Relaxed structures: Nb4V2Mo3

Films of Nb4V2Mo3 with (10-10) faces were cut to different thicknesses. Each has the bulk's composition, and bare surfaces. Indices refer to the conventional cell of the ordered crystal (P-3m1). The in-plane lattice was held at the bulk's, and all atoms relaxed.

The (10-10) surface of Nb4V2Mo3 (P-3m1), 3.9 Å film, relaxed in r2SCAN:
9
Lattice="4.5258 0 0 0 8.1677 0 0 0 15.5879" pbc="T T F"
Nb 0 0.914 6.557
Mo 0 3.771 6.706
V 0 6.479 6.776
Mo 2.263 0 7.794
Nb 2.263 2.685 7.781
Nb 2.263 5.483 7.807
V 0 1.689 8.812
Mo 0 4.396 8.882
Nb 0 7.254 9.031

The (10-10) surface of Nb4V2Mo3 (P-3m1), 3.9 Å film, relaxed in PBEsol:
9
Lattice="4.4805 0 0 0 8.1333 0 0 0 15.5879" pbc="T T F"
Nb 0 0.893 6.569
Mo 0 3.73 6.711
V 0 6.432 6.777
Mo 2.24 0 7.794
Nb 2.24 2.674 7.776
Nb 2.24 5.46 7.812
V 0 1.701 8.811
Mo 0 4.403 8.877
Nb 0 7.24 9.019

The (10-10) surface of Nb4V2Mo3 (P-3m1), 7.8 Å film, relaxed in r2SCAN:
18
Lattice="4.5258 0 0 0 8.1677 0 0 0 19.4697" pbc="T T F"
Nb 0 0.927 6.582
Mo 0 3.79 6.728
V 0 6.426 6.666
Nb 2.263 2.691 7.743
Mo 2.263 0.006 7.786
Nb 2.263 5.485 7.752
V 0 1.856 9.021
Mo 0 4.509 9.084
Nb 0 7.264 9.07
Nb 2.263 0.904 10.4
Mo 2.263 3.659 10.385
V 2.263 6.312 10.449
Nb 0 2.682 11.717
Nb 0 5.477 11.727
Mo 0 8.162 11.684
Mo 2.263 4.378 12.742
V 2.263 1.742 12.803
Nb 2.263 7.24 12.888

The (10-10) surface of Nb4V2Mo3 (P-3m1), 7.8 Å film, relaxed in PBEsol:
18
Lattice="4.4805 0 0 0 8.1333 0 0 0 19.4697" pbc="T T F"
Nb 0 0.925 6.614
Mo 0 3.754 6.745
V 0 6.393 6.701
Mo 2.24 0.007 7.809
Nb 2.24 2.687 7.76
Nb 2.24 5.46 7.763
V 0 1.845 9.038
Mo 0 4.49 9.095
Nb 0 7.227 9.082
Nb 2.24 0.906 10.387
Mo 2.24 3.644 10.375
V 2.24 6.289 10.432
Nb 0 2.673 11.706
Nb 0 5.446 11.71
Mo 0 8.126 11.66
Mo 2.24 4.379 12.725
V 2.24 1.741 12.769
Nb 2.24 7.208 12.855

The (10-10) surface of Nb4V2Mo3 (P-3m1), 11.6 Å film, relaxed in r2SCAN:
27
Lattice="4.5258 0 0 0 8.1677 0 0 0 23.3515" pbc="T T F"
Nb 0 0.931 6.577
V 0 6.505 6.637
Mo 0 3.823 6.739
Nb 2.263 2.722 7.744
Nb 2.263 5.522 7.722
Mo 2.263 0.019 7.776
V 0 1.858 8.997
Mo 0 4.54 9.075
Nb 0 7.299 9.091
Nb 2.263 0.937 10.398
Mo 2.263 3.692 10.379
V 2.263 6.298 10.373
Mo 0 0 11.676
Nb 0 2.684 11.653
Nb 0 5.484 11.699
V 2.263 1.87 12.978
Mo 2.263 4.476 12.972
Nb 2.263 7.231 12.954
Nb 0 0.868 14.261
Mo 0 3.627 14.277
V 0 6.309 14.354
Nb 2.263 2.646 15.629
Nb 2.263 5.446 15.608
Mo 2.263 8.149 15.575
Mo 0 4.345 16.612
V 0 1.663 16.714
Nb 0 7.237 16.775

The (10-10) surface of Nb4V2Mo3 (P-3m1), 11.6 Å film, relaxed in PBEsol:
27
Lattice="4.4805 0 0 0 8.1333 0 0 0 23.3515" pbc="T T F"
Nb 0 0.928 6.627
V 0 6.455 6.686
Mo 0 3.784 6.767
Mo 2.24 0.017 7.815
Nb 2.24 2.712 7.776
Nb 2.24 5.491 7.755
V 0 1.847 9.034
Mo 0 4.519 9.1
Nb 0 7.261 9.114
Nb 2.24 0.932 10.403
Mo 2.24 3.67 10.386
V 2.24 6.277 10.385
Mo 0 0 11.676
Nb 0 2.678 11.657
Nb 0 5.456 11.695
Nb 2.24 7.202 12.949
V 2.24 1.856 12.966
Mo 2.24 4.463 12.966
Nb 0 0.873 14.238
Mo 0 3.614 14.252
V 0 6.286 14.317
Mo 2.24 8.116 15.537
Nb 2.24 2.642 15.597
Nb 2.24 5.421 15.575
Mo 0 4.35 16.585
V 0 1.678 16.666
Nb 0 7.206 16.724

The (10-10) surface of Nb4V2Mo3 (P-3m1), 15.5 Å film, relaxed in r2SCAN:
36
Lattice="4.5258 0 0 0 8.1677 0 0 0 27.2334" pbc="T T F"
Nb 0 0.92 6.559
V 0 6.48 6.625
Mo 0 3.8 6.715
Nb 2.263 2.714 7.723
Nb 2.263 5.508 7.699
Mo 2.263 0.01 7.754
V 0 1.85 8.977
Mo 0 4.532 9.052
Nb 0 7.293 9.066
Nb 2.263 0.931 10.377
Mo 2.263 3.688 10.351
V 2.263 6.3 10.351
Nb 0 2.688 11.642
Nb 0 5.482 11.672
Mo 0 8.16 11.655
V 2.263 1.875 12.952
Mo 2.263 4.497 12.961
Nb 2.263 7.26 12.97
Nb 0 0.908 14.263
Mo 0 3.67 14.273
V 0 6.292 14.282
Mo 2.263 0.008 15.578
Nb 2.263 2.686 15.561
Nb 2.263 5.48 15.591
V 0 1.868 16.882
Mo 0 4.479 16.882
Nb 0 7.237 16.856
Nb 2.263 0.875 18.168
Mo 2.263 3.636 18.181
V 2.263 6.317 18.257
Nb 0 2.659 19.534
Nb 0 5.454 19.511
Mo 0 8.158 19.48
Mo 2.263 4.367 20.518
V 2.263 1.688 20.608
Nb 2.263 7.248 20.675

The (10-10) surface of Nb4V2Mo3 (P-3m1), 15.5 Å film, relaxed in PBEsol:
36
Lattice="4.4805 0 0 0 8.1333 0 0 0 27.2334" pbc="T T F"
Nb 0 0.915 6.629
V 0 6.43 6.697
Mo 0 3.757 6.763
Nb 2.24 5.476 7.748
Mo 2.24 0.006 7.812
Nb 2.24 2.701 7.774
V 0 1.836 9.033
Mo 0 4.508 9.096
Nb 0 7.251 9.109
Nb 2.24 0.927 10.404
Mo 2.24 3.666 10.378
V 2.24 6.278 10.38
Nb 0 2.679 11.665
Nb 0 5.451 11.688
Mo 0 8.124 11.674
V 2.24 1.859 12.962
Mo 2.24 4.482 12.969
Nb 2.24 7.228 12.976
Nb 0 0.906 14.257
Mo 0 3.651 14.264
V 0 6.274 14.271
Nb 2.24 2.682 15.546
Mo 2.24 0.009 15.56
Nb 2.24 5.454 15.569
Nb 0 7.207 16.83
V 0 1.856 16.853
Mo 0 4.467 16.855
Nb 2.24 0.883 18.124
Mo 2.24 3.626 18.137
V 2.24 6.298 18.201
Mo 0 8.127 19.422
Nb 0 2.657 19.486
Nb 0 5.432 19.459
V 2.24 1.703 20.537
Mo 2.24 4.376 20.47
Nb 2.24 7.218 20.605
